Relaxed structures: TcP3

Films of TcP3 with (010) faces were cut to different thicknesses. Each has the bulk's composition, and bare surfaces. The in-plane lattice was held at the bulk's, and all atoms relaxed.

TcP3 (Pnma), relaxed in r2SCAN:
{"group": "Pnma", "cell": {"a": 15.386, "b": 3.118, "c": 5.14}, "sites": [["P", "4c", 0.0126, 0.25, 0.3531], ["P", "4c", 0.1183, 0.75, 0.8219], ["P", "4c", 0.2066, 0.75, 0.4787], ["Tc", "4c", 0.1504, 0.25, 0.15]]}

TcP3 (Pnma), relaxed in PBEsol:
{"group": "Pnma", "cell": {"a": 15.302, "b": 3.073, "c": 5.133}, "sites": [["P", "4c", 0.0134, 0.25, 0.3518], ["P", "4c", 0.1186, 0.75, 0.8193], ["P", "4c", 0.2076, 0.75, 0.4759], ["Tc", "4c", 0.1505, 0.25, 0.1492]]}

The (010) surface of TcP3 (Pnma), 4.6 Å film, relaxed in r2SCAN:
24
Lattice="5.1406 0 0 0 15.3832 0 0 0 16.0731" pbc="T T F"
P 4.213 1.802 6.273
P 3.497 9.494 6.273
Tc 3.388 5.311 6.603
Tc 4.323 13.003 6.603
P 2.559 3.143 6.721
P 0.011 10.835 6.721
P 4.218 7.531 6.882
P 3.493 15.223 6.882
P 1.629 0.241 8.037
Tc 0.794 2.399 8.037
P 5.028 4.561 8.037
P 1.739 5.87 8.037
P 0.941 7.932 8.037
Tc 1.776 10.091 8.037
P 2.683 12.252 8.037
P 0.831 13.561 8.037
P 4.218 7.531 9.191
P 3.493 15.223 9.191
P 2.559 3.143 9.352
P 0.011 10.835 9.352
Tc 3.388 5.311 9.47
Tc 4.323 13.003 9.47
P 4.213 1.802 9.8
P 3.497 9.494 9.8

The (010) surface of TcP3 (Pnma), 4.6 Å film, relaxed in PBEsol:
24
Lattice="5.134 0 0 0 15.3024 0 0 0 16.0731" pbc="T T F"
P 4.23 1.811 6.321
P 3.471 9.462 6.321
Tc 3.373 5.296 6.61
Tc 4.328 12.947 6.61
P 2.55 3.143 6.729
P 0.017 10.794 6.729
P 4.192 7.48 6.877
P 3.509 15.131 6.877
P 1.635 0.233 8.037
Tc 0.792 2.361 8.037
P 5.001 4.519 8.037
P 1.716 5.818 8.037
P 0.932 7.884 8.037
Tc 1.775 10.012 8.037
P 2.7 12.17 8.037
P 0.851 13.469 8.037
P 4.192 7.48 9.196
P 3.509 15.131 9.196
P 2.55 3.143 9.344
P 0.017 10.794 9.344
Tc 3.373 5.296 9.463
Tc 4.328 12.947 9.463
P 4.23 1.811 9.753
P 3.471 9.462 9.753

The (010) surface of TcP3 (Pnma), 6.1 Å film, relaxed in r2SCAN:
32
Lattice="5.1406 0 0 0 15.3832 0 0 0 17.6097" pbc="T T F"
P 4.252 1.803 6.281
P 3.459 9.494 6.281
P 4.283 7.501 6.475
P 3.428 15.193 6.475
P 2.598 3.158 6.706
Tc 3.382 5.345 6.683
P 5.112 10.849 6.706
Tc 4.329 13.037 6.683
P 1.829 0.215 7.902
P 0.741 7.907 7.902
Tc 0.802 2.304 8.004
P 5.044 4.532 8.027
Tc 1.768 9.996 8.004
P 2.667 12.224 8.027
P 1.683 5.909 8.053
P 0.887 13.601 8.053
P 4.254 1.782 9.556
P 2.474 3.159 9.583
Tc 3.373 5.387 9.606
P 3.457 9.474 9.556
P 0.096 10.851 9.583
Tc 4.338 13.079 9.606
P 4.399 7.477 9.707
P 3.312 15.168 9.707
Tc 0.812 2.346 10.927
P 0.028 4.534 10.904
Tc 1.758 10.038 10.927
P 2.542 12.226 10.904
P 1.712 0.19 11.134
P 0.858 7.882 11.134
P 1.681 5.889 11.329
P 0.889 13.58 11.329

The (010) surface of TcP3 (Pnma), 6.1 Å film, relaxed in PBEsol:
32
Lattice="5.134 0 0 0 15.3024 0 0 0 17.6097" pbc="T T F"
P 4.255 1.812 6.327
P 3.447 9.463 6.327
P 4.247 7.458 6.519
P 3.454 15.109 6.519
P 2.58 3.157 6.743
Tc 3.367 5.321 6.703
P 5.121 10.808 6.743
Tc 4.334 12.973 6.703
P 1.828 0.221 7.923
P 0.739 7.873 7.923
Tc 0.789 2.29 8.013
P 5.02 4.488 8.035
Tc 1.778 9.942 8.013
P 2.681 12.139 8.035
P 1.663 5.866 8.061
P 0.904 13.518 8.061
P 4.23 1.785 9.548
P 3.471 9.436 9.548
P 2.453 3.163 9.575
Tc 3.356 5.361 9.596
P 0.114 10.814 9.575
Tc 4.345 13.012 9.596
P 4.395 7.43 9.687
P 3.306 15.081 9.687
Tc 0.8 2.33 10.907
P 0.013 4.494 10.866
Tc 1.767 9.981 10.907
P 2.554 12.146 10.866
P 1.68 0.193 11.091
P 0.887 7.845 11.091
P 1.688 5.839 11.283
P 0.88 13.49 11.283

The (010) surface of TcP3 (Pnma), 7.7 Å film, relaxed in r2SCAN:
40
Lattice="5.1406 0 0 0 15.3832 0 0 0 19.1463" pbc="T T F"
P 4.219 1.783 6.398
P 4.32 7.484 6.428
P 3.492 9.474 6.398
P 3.391 15.176 6.428
Tc 3.402 5.328 6.637
Tc 4.308 13.019 6.637
P 2.57 3.177 6.672
P 0.001 10.869 6.672
P 1.802 0.216 7.897
P 0.769 7.907 7.897
Tc 0.797 2.324 8.042
P 5.046 4.54 8.026
P 1.708 5.91 7.997
Tc 1.773 10.015 8.042
P 2.665 12.231 8.026
P 0.862 13.601 7.997
P 4.224 1.8 9.573
P 2.463 3.182 9.573
Tc 3.354 5.406 9.573
P 4.443 7.505 9.573
P 3.486 9.491 9.573
P 0.107 10.873 9.573
Tc 4.357 13.097 9.573
P 3.268 15.196 9.573
Tc 0.797 2.324 11.104
P 5.046 4.54 11.12
P 1.708 5.91 11.15
Tc 1.773 10.015 11.104
P 2.665 12.231 11.12
P 0.862 13.601 11.15
P 1.802 0.216 11.25
P 0.769 7.907 11.25
P 2.57 3.177 12.474
Tc 3.402 5.328 12.509
P 0.001 10.869 12.474
Tc 4.308 13.019 12.509
P 4.219 1.783 12.749
P 4.32 7.484 12.718
P 3.492 9.474 12.749
P 3.391 15.176 12.718

The (010) surface of TcP3 (Pnma), 7.7 Å film, relaxed in PBEsol:
40
Lattice="5.134 0 0 0 15.3024 0 0 0 19.1463" pbc="T T F"
P 4.225 1.786 6.456
P 4.28 7.431 6.49
P 3.476 9.437 6.456
P 3.421 15.082 6.49
P 2.554 3.163 6.719
Tc 3.393 5.299 6.673
P 0.013 10.814 6.719
Tc 4.308 12.951 6.673
P 1.793 0.224 7.913
P 0.774 7.875 7.913
P 1.692 5.871 8.017
P 0.875 13.522 8.017
Tc 0.792 2.308 8.076
P 5.027 4.502 8.052
Tc 1.775 9.959 8.076
P 2.674 12.153 8.052
P 4.204 1.804 9.573
P 2.453 3.185 9.573
Tc 3.346 5.383 9.573
P 4.435 7.456 9.573
P 3.497 9.455 9.573
P 0.114 10.836 9.573
Tc 4.355 13.035 9.573
P 3.266 15.107 9.573
Tc 0.792 2.308 11.07
P 5.027 4.502 11.094
P 1.692 5.871 11.129
Tc 1.775 9.959 11.07
P 2.674 12.153 11.094
P 0.875 13.522 11.129
P 1.793 0.224 11.233
P 0.774 7.875 11.233
P 2.554 3.163 12.428
P 0.013 10.814 12.428
Tc 3.393 5.299 12.473
Tc 4.308 12.951 12.473
P 4.225 1.786 12.69
P 4.28 7.431 12.656
P 3.476 9.437 12.69
P 3.421 15.082 12.656
